Relaxed structures: LiBi4Nb3O14

Shear strain was applied to LiBi4Nb3O14 between [001] and [010]. The strain is the decrease of the right angle between them, in hundredths of a radian. Only the atoms relaxed in the strained cells.

LiBi4Nb3O14 (C2/c), +1.5% shear strain between [001] and [010], relaxed in HSE06:
{"group": "P-1", "cell": {"a": 7.566, "b": 7.586, "c": 12.184, "alpha": 79.55, "beta": 80.41, "gamma": 60.97}, "sites": [["Bi", "2i", 0.0203, 0.7466, 0.9818], ["Bi", "2i", 0.2604, 0.9736, 0.5192], ["Bi", "2i", 0.2769, 0.4926, 0.5055], ["Bi", "2i", 0.4878, 0.2791, 0.01], ["Li", "2i", 0.4714, 0.5267, 0.7504], ["Nb", "2i", 0.1262, 0.8732, 0.2503], ["Nb", "2i", 0.1264, 0.3783, 0.2598], ["Nb", "2i", 0.3788, 0.1278, 0.7596], ["O", "2i", 0.0768, 0.1449, 0.2288], ["O", "2i", 0.1427, 0.8513, 0.4146], ["O", "2i", 0.1435, 0.8622, 0.0865], ["O", "2i", 0.1444, 0.0793, 0.7284], ["O", "2i", 0.1479, 0.4438, 0.718], ["O", "2i", 0.1542, 0.4449, 0.0879], ["O", "2i", 0.1598, 0.2588, 0.4097], ["O", "2i", 0.2245, 0.5595, 0.2799], ["O", "2i", 0.2644, 0.155, 0.91], ["O", "2i", 0.3893, 0.575, 0.9111], ["O", "2i", 0.4284, 0.6057, 0.5885], ["O", "2i", 0.4393, 0.7751, 0.2219], ["O", "2i", 0.4435, 0.1481, 0.2171], ["O", "2i", 0.4446, 0.1528, 0.5873]]}

LiBi4Nb3O14 (C2/c), +1.5% shear strain between [001] and [010], relaxed in PBEsol:
{"group": "P-1", "cell": {"a": 7.555, "b": 7.575, "c": 12.082, "alpha": 79.58, "beta": 80.43, "gamma": 60.75}, "sites": [["Bi", "2i", 0.0206, 0.746, 0.9753], ["Bi", "2i", 0.2586, 0.9744, 0.5259], ["Bi", "2i", 0.2726, 0.4936, 0.5056], ["Bi", "2i", 0.4919, 0.2736, 0.0081], ["Li", "2i", 0.4688, 0.5302, 0.7505], ["Nb", "2i", 0.1251, 0.3759, 0.2598], ["Nb", "2i", 0.1317, 0.8672, 0.2503], ["Nb", "2i", 0.3772, 0.1264, 0.76], ["O", "2i", 0.0732, 0.1482, 0.2302], ["O", "2i", 0.1386, 0.8527, 0.416], ["O", "2i", 0.1455, 0.863, 0.0848], ["O", "2i", 0.1473, 0.4452, 0.0877], ["O", "2i", 0.1479, 0.0754, 0.7304], ["O", "2i", 0.1518, 0.267, 0.4142], ["O", "2i", 0.1537, 0.4379, 0.7177], ["O", "2i", 0.2232, 0.5611, 0.2817], ["O", "2i", 0.2733, 0.1467, 0.9147], ["O", "2i", 0.3839, 0.578, 0.9099], ["O", "2i", 0.4259, 0.6104, 0.5898], ["O", "2i", 0.4375, 0.1539, 0.2172], ["O", "2i", 0.4379, 0.7755, 0.2197], ["O", "2i", 0.4457, 0.1469, 0.5874]]}

LiBi4Nb3O14 (C2/c), +1.5% shear strain between [001] and [010], relaxed in r2SCAN:
{"group": "P-1", "cell": {"a": 7.58, "b": 7.6, "c": 12.187, "alpha": 79.51, "beta": 80.37, "gamma": 60.96}, "sites": [["Bi", "2i", 0.0213, 0.746, 0.9792], ["Bi", "2i", 0.2601, 0.9729, 0.5219], ["Bi", "2i", 0.2752, 0.4928, 0.5056], ["Bi", "2i", 0.4892, 0.277, 0.0092], ["Li", "2i", 0.4699, 0.5287, 0.7504], ["Nb", "2i", 0.1264, 0.3764, 0.2598], ["Nb", "2i", 0.1296, 0.8696, 0.2503], ["Nb", "2i", 0.3772, 0.1279, 0.7597], ["O", "2i", 0.0765, 0.1454, 0.2292], ["O", "2i", 0.1421, 0.8514, 0.4153], ["O", "2i", 0.1447, 0.8616, 0.0857], ["O", "2i", 0.145, 0.0791, 0.7291], ["O", "2i", 0.1499, 0.443, 0.7176], ["O", "2i", 0.1521, 0.4454, 0.0877], ["O", "2i", 0.1587, 0.2595, 0.4112], ["O", "2i", 0.225, 0.5593, 0.2806], ["O", "2i", 0.2654, 0.1538, 0.9116], ["O", "2i", 0.3887, 0.5757, 0.9103], ["O", "2i", 0.428, 0.606, 0.5893], ["O", "2i", 0.4396, 0.7742, 0.221], ["O", "2i", 0.4425, 0.1498, 0.217], ["O", "2i", 0.4454, 0.1513, 0.5872]]}

LiBi4Nb3O14 (C2/c), +3% shear strain between [001] and [010], relaxed in HSE06:
{"group": "P-1", "cell": {"a": 7.556, "b": 7.596, "c": 12.185, "alpha": 79.12, "beta": 80.84, "gamma": 60.98}, "sites": [["Bi", "2i", 0.0171, 0.75, 0.9822], ["Bi", "2i", 0.2635, 0.9707, 0.5198], ["Bi", "2i", 0.276, 0.4943, 0.5038], ["Bi", "2i", 0.4854, 0.2803, 0.0122], ["Li", "2i", 0.4708, 0.5259, 0.7508], ["Nb", "2i", 0.125, 0.3781, 0.2598], ["Nb", "2i", 0.1256, 0.8727, 0.2506], ["Nb", "2i", 0.3796, 0.1281, 0.7594], ["O", "2i", 0.0754, 0.1453, 0.2288], ["O", "2i", 0.1406, 0.8647, 0.0871], ["O", "2i", 0.1444, 0.8498, 0.415], ["O", "2i", 0.1446, 0.0805, 0.728], ["O", "2i", 0.1484, 0.4437, 0.7183], ["O", "2i", 0.1545, 0.4452, 0.0883], ["O", "2i", 0.1618, 0.2561, 0.4095], ["O", "2i", 0.2239, 0.559, 0.2806], ["O", "2i", 0.2674, 0.1522, 0.91], ["O", "2i", 0.3866, 0.5769, 0.9109], ["O", "2i", 0.43, 0.6033, 0.5884], ["O", "2i", 0.4383, 0.7752, 0.2228], ["O", "2i", 0.4432, 0.1486, 0.2169], ["O", "2i", 0.4447, 0.1522, 0.587]]}

LiBi4Nb3O14 (C2/c), +3% shear strain between [001] and [010], relaxed in PBEsol:
{"group": "P-1", "cell": {"a": 7.545, "b": 7.585, "c": 12.083, "alpha": 79.15, "beta": 80.86, "gamma": 60.76}, "sites": [["Bi", "2i", 0.0182, 0.7483, 0.9758], ["Bi", "2i", 0.2608, 0.9719, 0.5264], ["Bi", "2i", 0.2723, 0.494, 0.5047], ["Bi", "2i", 0.4908, 0.2742, 0.0095], ["Li", "2i", 0.4684, 0.5297, 0.7509], ["Nb", "2i", 0.1244, 0.3754, 0.2597], ["Nb", "2i", 0.1311, 0.8668, 0.2507], ["Nb", "2i", 0.3777, 0.1269, 0.76], ["O", "2i", 0.0721, 0.1484, 0.2299], ["O", "2i", 0.1391, 0.8522, 0.4164], ["O", "2i", 0.1442, 0.864, 0.0854], ["O", "2i", 0.1476, 0.445, 0.0879], ["O", "2i", 0.1479, 0.0767, 0.7304], ["O", "2i", 0.1537, 0.4382, 0.7179], ["O", "2i", 0.1544, 0.2637, 0.4138], ["O", "2i", 0.2225, 0.5607, 0.2823], ["O", "2i", 0.2764, 0.1443, 0.9149], ["O", "2i", 0.3809, 0.5801, 0.9097], ["O", "2i", 0.4278, 0.6076, 0.5897], ["O", "2i", 0.4373, 0.775, 0.2206], ["O", "2i", 0.4375, 0.1541, 0.217], ["O", "2i", 0.446, 0.147, 0.5872]]}

LiBi4Nb3O14 (C2/c), +3% shear strain between [001] and [010], relaxed in r2SCAN:
{"group": "P-1", "cell": {"a": 7.57, "b": 7.61, "c": 12.188, "alpha": 79.08, "beta": 80.8, "gamma": 60.96}, "sites": [["Bi", "2i", 0.0185, 0.7488, 0.9797], ["Bi", "2i", 0.2629, 0.97, 0.5225], ["Bi", "2i", 0.2744, 0.494, 0.5044], ["Bi", "2i", 0.4876, 0.2779, 0.0109], ["Li", "2i", 0.4694, 0.5279, 0.7508], ["Nb", "2i", 0.1257, 0.3765, 0.2598], ["Nb", "2i", 0.129, 0.8698, 0.2506], ["Nb", "2i", 0.3776, 0.1283, 0.7597], ["O", "2i", 0.0752, 0.1459, 0.2291], ["O", "2i", 0.1426, 0.8634, 0.0863], ["O", "2i", 0.1433, 0.8502, 0.4157], ["O", "2i", 0.1449, 0.0803, 0.7288], ["O", "2i", 0.1501, 0.4432, 0.7179], ["O", "2i", 0.1526, 0.4452, 0.0879], ["O", "2i", 0.1609, 0.2566, 0.411], ["O", "2i", 0.2245, 0.5589, 0.2812], ["O", "2i", 0.2685, 0.1512, 0.9118], ["O", "2i", 0.3859, 0.5776, 0.9101], ["O", "2i", 0.4297, 0.6035, 0.5891], ["O", "2i", 0.4388, 0.774, 0.2218], ["O", "2i", 0.4423, 0.1501, 0.2167], ["O", "2i", 0.4455, 0.151, 0.587]]}

LiBi4Nb3O14 (C2/c), +4.5% shear strain between [001] and [010], relaxed in HSE06:
{"group": "P-1", "cell": {"a": 7.546, "b": 7.606, "c": 12.187, "alpha": 78.69, "beta": 81.27, "gamma": 60.98}, "sites": [["Bi", "2i", 0.0143, 0.7529, 0.9826], ["Bi", "2i", 0.2665, 0.9678, 0.5205], ["Bi", "2i", 0.2751, 0.4955, 0.5026], ["Bi", "2i", 0.4839, 0.2811, 0.014], ["Li", "2i", 0.4702, 0.5247, 0.7511], ["Nb", "2i", 0.1248, 0.3786, 0.2598], ["Nb", "2i", 0.125, 0.8737, 0.2509], ["Nb", "2i", 0.3795, 0.1287, 0.7594], ["O", "2i", 0.074, 0.1461, 0.2285], ["O", "2i", 0.1381, 0.8666, 0.0877], ["O", "2i", 0.1445, 0.0816, 0.7277], ["O", "2i", 0.1458, 0.8487, 0.4154], ["O", "2i", 0.1486, 0.4438, 0.7186], ["O", "2i", 0.1545, 0.4454, 0.0886], ["O", "2i", 0.1638, 0.2533, 0.4092], ["O", "2i", 0.2233, 0.559, 0.2813], ["O", "2i", 0.2705, 0.149, 0.9102], ["O", "2i", 0.3839, 0.5789, 0.9106], ["O", "2i", 0.4316, 0.601, 0.5882], ["O", "2i", 0.4375, 0.7754, 0.2235], ["O", "2i", 0.443, 0.1488, 0.2168], ["O", "2i", 0.4447, 0.1519, 0.5867]]}

LiBi4Nb3O14 (C2/c), +4.5% shear strain between [001] and [010], relaxed in PBEsol:
{"group": "P-1", "cell": {"a": 7.535, "b": 7.595, "c": 12.085, "alpha": 78.72, "beta": 81.29, "gamma": 60.76}, "sites": [["Bi", "2i", 0.0158, 0.7507, 0.9763], ["Bi", "2i", 0.2631, 0.9692, 0.5271], ["Bi", "2i", 0.272, 0.4942, 0.5038], ["Bi", "2i", 0.4894, 0.2748, 0.011], ["Li", "2i", 0.4681, 0.5291, 0.7514], ["Nb", "2i", 0.1236, 0.3748, 0.2596], ["Nb", "2i", 0.1304, 0.8663, 0.2511], ["Nb", "2i", 0.3784, 0.1275, 0.76], ["O", "2i", 0.071, 0.1487, 0.2296], ["O", "2i", 0.1395, 0.8519, 0.4168], ["O", "2i", 0.1426, 0.8653, 0.0859], ["O", "2i", 0.148, 0.4448, 0.088], ["O", "2i", 0.148, 0.0778, 0.7302], ["O", "2i", 0.1538, 0.4387, 0.7181], ["O", "2i", 0.1571, 0.2605, 0.4135], ["O", "2i", 0.2216, 0.5604, 0.2828], ["O", "2i", 0.2795, 0.1419, 0.915], ["O", "2i", 0.3779, 0.5822, 0.9096], ["O", "2i", 0.4296, 0.6049, 0.5896], ["O", "2i", 0.4365, 0.7746, 0.2215], ["O", "2i", 0.4375, 0.1542, 0.2168], ["O", "2i", 0.4463, 0.1471, 0.587]]}

LiBi4Nb3O14 (C2/c), +4.5% shear strain between [001] and [010], relaxed in r2SCAN:
{"group": "P-1", "cell": {"a": 7.56, "b": 7.62, "c": 12.19, "alpha": 78.65, "beta": 81.23, "gamma": 60.97}, "sites": [["Bi", "2i", 0.0157, 0.7516, 0.9801], ["Bi", "2i", 0.2655, 0.9671, 0.5232], ["Bi", "2i", 0.2738, 0.4947, 0.5034], ["Bi", "2i", 0.4857, 0.2789, 0.0127], ["Li", "2i", 0.469, 0.5271, 0.7511], ["Nb", "2i", 0.1249, 0.3762, 0.2598], ["Nb", "2i", 0.1284, 0.8697, 0.2509], ["Nb", "2i", 0.3781, 0.1289, 0.7597], ["O", "2i", 0.0738, 0.1463, 0.2288], ["O", "2i", 0.1402, 0.8654, 0.0869], ["O", "2i", 0.1442, 0.8495, 0.4161], ["O", "2i", 0.145, 0.0817, 0.7284], ["O", "2i", 0.1504, 0.4435, 0.7181], ["O", "2i", 0.1528, 0.4453, 0.0882], ["O", "2i", 0.163, 0.2537, 0.4107], ["O", "2i", 0.2237, 0.5586, 0.2817], ["O", "2i", 0.2716, 0.1484, 0.9119], ["O", "2i", 0.383, 0.5797, 0.9098], ["O", "2i", 0.4314, 0.601, 0.589], ["O", "2i", 0.4379, 0.7739, 0.2226], ["O", "2i", 0.4421, 0.1503, 0.2166], ["O", "2i", 0.4457, 0.151, 0.5867]]}
